Relaxed structures: HfZr2CN2

Hydrostatic pressure was applied to HfZr2CN2. The atoms and the lattice relaxed at each pressure.

HfZr2CN2 (P3m1), at 2 GPa, relaxed in PBE (VASP):
{"group": "P3m1", "cell": {"a": 3.258, "c": 7.962}, "sites": [["C", "1a", 0, 0, 0.9956], ["Hf", "1c", "2/3", "1/3", 0.8353], ["N", "1b", "1/3", "2/3", 0.6665], ["N", "1c", "2/3", "1/3", 0.3382], ["Zr", "1a", 0, 0, 0.4993], ["Zr", "1b", "1/3", "2/3", 0.165]]}

HfZr2CN2 (P3m1), at 4 GPa, relaxed in PBE (VASP):
{"group": "P3m1", "cell": {"a": 3.25, "c": 7.941}, "sites": [["C", "1a", 0, 0, 0.9957], ["Hf", "1c", "2/3", "1/3", 0.8352], ["N", "1b", "1/3", "2/3", 0.6666], ["N", "1c", "2/3", "1/3", 0.3381], ["Zr", "1a", 0, 0, 0.4994], ["Zr", "1b", "1/3", "2/3", 0.1651]]}

HfZr2CN2 (P3m1), at 6 GPa, relaxed in PBE (VASP):
{"group": "P3m1", "cell": {"a": 3.242, "c": 7.921}, "sites": [["C", "1a", 0, 0, 0.9957], ["Hf", "1c", "2/3", "1/3", 0.8351], ["N", "1b", "1/3", "2/3", 0.6666], ["N", "1c", "2/3", "1/3", 0.338], ["Zr", "1a", 0, 0, 0.4994], ["Zr", "1b", "1/3", "2/3", 0.1652]]}

HfZr2CN2 (P3m1), at 8 GPa, relaxed in PBE (VASP):
{"group": "P3m1", "cell": {"a": 3.234, "c": 7.901}, "sites": [["C", "1a", 0, 0, 0.9958], ["Hf", "1c", "2/3", "1/3", 0.835], ["N", "1b", "1/3", "2/3", 0.6666], ["N", "1c", "2/3", "1/3", 0.3379], ["Zr", "1a", 0, 0, 0.4994], ["Zr", "1b", "1/3", "2/3", 0.1653]]}
